Relaxed structures: Sc3HfZn4

In Sc3HfZn4, every Zn atom was replaced by Ag or Cd. Each began in the structure of Sc3HfZn4, and the atoms and the lattice relaxed within its symmetry.

Sc3HfZn4 (P4/mmm), relaxed in PBEsol (our DFT code):
{"group": "P4/mmm", "cell": {"a": 3.282, "c": 13.207}, "sites": [["Hf", "1b", 0, 0, 0.5], ["Sc", "1a", 0, 0, 0], ["Sc", "2g", 0, 0, 0.2514], ["Zn", "2h", 0.5, 0.5, 0.1269], ["Zn", "2h", 0.5, 0.5, 0.3763]]}

Sc3HfZn4 (P4/mmm), relaxed in optPBE-vdW (VASP):
{"group": "P4/mmm", "cell": {"a": 3.332, "c": 13.418}, "sites": [["Hf", "1b", 0, 0, 0.5], ["Sc", "1a", 0, 0, 0], ["Sc", "2g", 0, 0, 0.2514], ["Zn", "2h", 0.5, 0.5, 0.1268], ["Zn", "2h", 0.5, 0.5, 0.3761]]}

Sc3HfZn4 (P4/mmm), relaxed in BLYP (VASP):
{"group": "P4/mmm", "cell": {"a": 3.371, "c": 13.572}, "sites": [["Hf", "1b", 0, 0, 0.5], ["Sc", "1a", 0, 0, 0], ["Sc", "2g", 0, 0, 0.2513], ["Zn", "2h", 0.5, 0.5, 0.1267], ["Zn", "2h", 0.5, 0.5, 0.3762]]}

Sc3HfZn4 (P4/mmm), relaxed in r2SCAN+SOC (our DFT code):
{"group": "P4/mmm", "cell": {"a": 3.305, "c": 13.341}, "sites": [["Hf", "1b", 0, 0, 0.5], ["Sc", "1a", 0, 0, 0], ["Sc", "2g", 0, 0, 0.2513], ["Zn", "2h", 0.5, 0.5, 0.1273], ["Zn", "2h", 0.5, 0.5, 0.3771]]}

Sc3HfZn4 (P4/mmm), relaxed in HSE06 (our DFT code):
{"group": "P4/mmm", "cell": {"a": 3.331, "c": 13.428}, "sites": [["Hf", "1b", 0, 0, 0.5], ["Sc", "1a", 0, 0, 0], ["Sc", "2g", 0, 0, 0.2513], ["Zn", "2h", 0.5, 0.5, 0.1278], ["Zn", "2h", 0.5, 0.5, 0.3767]]}

Sc3HfZn4 (P4/mmm), relaxed in HSE03+SOC (our DFT code):
{"group": "P4/mmm", "cell": {"a": 3.334, "c": 13.433}, "sites": [["Hf", "1b", 0, 0, 0.5], ["Sc", "1a", 0, 0, 0], ["Sc", "2g", 0, 0, 0.2515], ["Zn", "2h", 0.5, 0.5, 0.1276], ["Zn", "2h", 0.5, 0.5, 0.3769]]}

Sc3HfZn4 (P4/mmm), relaxed in vdW-DF (SIESTA):
{"group": "P4/mmm", "cell": {"a": 3.357, "c": 13.508}, "sites": [["Hf", "1b", 0, 0, 0.5], ["Sc", "1a", 0, 0, 0], ["Sc", "2g", 0, 0, 0.2511], ["Zn", "2h", 0.5, 0.5, 0.1265], ["Zn", "2h", 0.5, 0.5, 0.3763]]}

Sc3HfAg4 (P4/mmm), relaxed in PBEsol (our DFT code):
{"group": "P4/mmm", "cell": {"a": 3.36, "c": 13.635}, "sites": [["Ag", "2h", 0.5, 0.5, 0.1243], ["Ag", "2h", 0.5, 0.5, 0.3751], ["Hf", "1b", 0, 0, 0.5], ["Sc", "1a", 0, 0, 0], ["Sc", "2g", 0, 0, 0.2497]]}

Sc3HfAg4 (P4/mmm), relaxed in optPBE-vdW (VASP):
{"group": "P4/mmm", "cell": {"a": 3.414, "c": 13.853}, "sites": [["Ag", "2h", 0.5, 0.5, 0.1246], ["Ag", "2h", 0.5, 0.5, 0.3752], ["Hf", "1b", 0, 0, 0.5], ["Sc", "1a", 0, 0, 0], ["Sc", "2g", 0, 0, 0.25]]}

Sc3HfAg4 (P4/mmm), relaxed in BLYP (VASP):
{"group": "P4/mmm", "cell": {"a": 3.46, "c": 14.054}, "sites": [["Ag", "2h", 0.5, 0.5, 0.1246], ["Ag", "2h", 0.5, 0.5, 0.375], ["Hf", "1b", 0, 0, 0.5], ["Sc", "1a", 0, 0, 0], ["Sc", "2g", 0, 0, 0.2498]]}

Sc3HfAg4 (P4/mmm), relaxed in r2SCAN+SOC (our DFT code):
{"group": "P4/mmm", "cell": {"a": 3.387, "c": 13.807}, "sites": [["Ag", "2h", 0.5, 0.5, 0.124], ["Ag", "2h", 0.5, 0.5, 0.3766], ["Hf", "1b", 0, 0, 0.5], ["Sc", "1a", 0, 0, 0], ["Sc", "2g", 0, 0, 0.2496]]}

Sc3HfAg4 (P4/mmm), relaxed in HSE03+SOC (our DFT code):
{"group": "P4/mmm", "cell": {"a": 3.413, "c": 13.829}, "sites": [["Ag", "2h", 0.5, 0.5, 0.1238], ["Ag", "2h", 0.5, 0.5, 0.3757], ["Hf", "1b", 0, 0, 0.5], ["Sc", "1a", 0, 0, 0], ["Sc", "2g", 0, 0, 0.2488]]}

Sc3HfAg4 (P4/mmm), relaxed in vdW-DF (SIESTA):
{"group": "P4/mmm", "cell": {"a": 3.439, "c": 13.987}, "sites": [["Ag", "2h", 0.5, 0.5, 0.1247], ["Ag", "2h", 0.5, 0.5, 0.3749], ["Hf", "1b", 0, 0, 0.5], ["Sc", "1a", 0, 0, 0], ["Sc", "2g", 0, 0, 0.25]]}

Sc3HfCd4 (P4/mmm), relaxed in PBEsol (our DFT code):
{"group": "P4/mmm", "cell": {"a": 3.454, "c": 14.015}, "sites": [["Cd", "2h", 0.5, 0.5, 0.1271], ["Cd", "2h", 0.5, 0.5, 0.3754], ["Hf", "1b", 0, 0, 0.5], ["Sc", "1a", 0, 0, 0], ["Sc", "2g", 0, 0, 0.2516]]}

Sc3HfCd4 (P4/mmm), relaxed in optPBE-vdW (VASP):
{"group": "P4/mmm", "cell": {"a": 3.509, "c": 14.238}, "sites": [["Cd", "2h", 0.5, 0.5, 0.1269], ["Cd", "2h", 0.5, 0.5, 0.3751], ["Hf", "1b", 0, 0, 0.5], ["Sc", "1a", 0, 0, 0], ["Sc", "2g", 0, 0, 0.2516]]}

Sc3HfCd4 (P4/mmm), relaxed in BLYP (VASP):
{"group": "P4/mmm", "cell": {"a": 3.558, "c": 14.443}, "sites": [["Cd", "2h", 0.5, 0.5, 0.127], ["Cd", "2h", 0.5, 0.5, 0.3753], ["Hf", "1b", 0, 0, 0.5], ["Sc", "1a", 0, 0, 0], ["Sc", "2g", 0, 0, 0.2516]]}

Sc3HfCd4 (P4/mmm), relaxed in r2SCAN+SOC (our DFT code):
{"group": "P4/mmm", "cell": {"a": 3.484, "c": 14.174}, "sites": [["Cd", "2h", 0.5, 0.5, 0.1274], ["Cd", "2h", 0.5, 0.5, 0.3759], ["Hf", "1b", 0, 0, 0.5], ["Sc", "1a", 0, 0, 0], ["Sc", "2g", 0, 0, 0.2517]]}

Sc3HfCd4 (P4/mmm), relaxed in HSE06 (our DFT code):
{"group": "P4/mmm", "cell": {"a": 3.495, "c": 14.268}, "sites": [["Cd", "2h", 0.5, 0.5, 0.1278], ["Cd", "2h", 0.5, 0.5, 0.3757], ["Hf", "1b", 0, 0, 0.5], ["Sc", "1a", 0, 0, 0], ["Sc", "2g", 0, 0, 0.2514]]}

Sc3HfCd4 (P4/mmm), relaxed in HSE03+SOC (our DFT code):
{"group": "P4/mmm", "cell": {"a": 3.499, "c": 14.254}, "sites": [["Cd", "2h", 0.5, 0.5, 0.1277], ["Cd", "2h", 0.5, 0.5, 0.3758], ["Hf", "1b", 0, 0, 0.5], ["Sc", "1a", 0, 0, 0], ["Sc", "2g", 0, 0, 0.2516]]}

Sc3HfCd4 (P4/mmm), relaxed in vdW-DF (SIESTA):
{"group": "P4/mmm", "cell": {"a": 3.53, "c": 14.33}, "sites": [["Cd", "2h", 0.5, 0.5, 0.1271], ["Cd", "2h", 0.5, 0.5, 0.3752], ["Hf", "1b", 0, 0, 0.5], ["Sc", "1a", 0, 0, 0], ["Sc", "2g", 0, 0, 0.2518]]}

Sc3HfCd4 (P4/mmm), held on the lattice of Sc3HfZn4, relaxed in r2SCAN (our DFT code):
{"group": "P4/mmm", "cell": {"a": 3.306, "c": 13.347}, "sites": [["Cd", "2h", 0.5, 0.5, 0.1262], ["Cd", "2h", 0.5, 0.5, 0.3724], ["Hf", "1b", 0, 0, 0.5], ["Sc", "1a", 0, 0, 0], ["Sc", "2g", 0, 0, 0.2499]]}

Sc3HfCd4 (P4/mmm), held on the lattice of Sc3HfZn4, relaxed in PBEsol (our DFT code):
{"group": "P4/mmm", "cell": {"a": 3.282, "c": 13.208}, "sites": [["Cd", "2h", 0.5, 0.5, 0.1259], ["Cd", "2h", 0.5, 0.5, 0.3719], ["Hf", "1b", 0, 0, 0.5], ["Sc", "1a", 0, 0, 0], ["Sc", "2g", 0, 0, 0.2498]]}

Sc3HfCd4 (P4/mmm), held on the lattice of Sc3HfZn4, relaxed in optPBE-vdW (VASP):
{"group": "P4/mmm", "cell": {"a": 3.333, "c": 13.417}, "sites": [["Cd", "2h", 0.5, 0.5, 0.1258], ["Cd", "2h", 0.5, 0.5, 0.3719], ["Hf", "1b", 0, 0, 0.5], ["Sc", "1a", 0, 0, 0], ["Sc", "2g", 0, 0, 0.2496]]}

Sc3HfCd4 (P4/mmm), held on the lattice of Sc3HfZn4, relaxed in BLYP (VASP):
{"group": "P4/mmm", "cell": {"a": 3.371, "c": 13.57}, "sites": [["Cd", "2h", 0.5, 0.5, 0.1258], ["Cd", "2h", 0.5, 0.5, 0.3719], ["Hf", "1b", 0, 0, 0.5], ["Sc", "1a", 0, 0, 0], ["Sc", "2g", 0, 0, 0.2496]]}

Sc3HfCd4 (P4/mmm), held on the lattice of Sc3HfZn4, relaxed in r2SCAN+SOC (our DFT code):
{"group": "P4/mmm", "cell": {"a": 3.305, "c": 13.341}, "sites": [["Cd", "2h", 0.5, 0.5, 0.1263], ["Cd", "2h", 0.5, 0.5, 0.3725], ["Hf", "1b", 0, 0, 0.5], ["Sc", "1a", 0, 0, 0], ["Sc", "2g", 0, 0, 0.25]]}

Sc3HfCd4 (P4/mmm), held on the lattice of Sc3HfZn4, relaxed in HSE03+SOC (our DFT code):
{"group": "P4/mmm", "cell": {"a": 3.334, "c": 13.431}, "sites": [["Cd", "2h", 0.5, 0.5, 0.1266], ["Cd", "2h", 0.5, 0.5, 0.3725], ["Hf", "1b", 0, 0, 0.5], ["Sc", "1a", 0, 0, 0], ["Sc", "2g", 0, 0, 0.2497]]}

Sc3HfCd4 (P4/mmm), held on the lattice of Sc3HfZn4, relaxed in vdW-DF (SIESTA):
{"group": "P4/mmm", "cell": {"a": 3.356, "c": 13.514}, "sites": [["Cd", "2h", 0.5, 0.5, 0.1256], ["Cd", "2h", 0.5, 0.5, 0.3717], ["Hf", "1b", 0, 0, 0.5], ["Sc", "1a", 0, 0, 0], ["Sc", "2g", 0, 0, 0.2494]]}
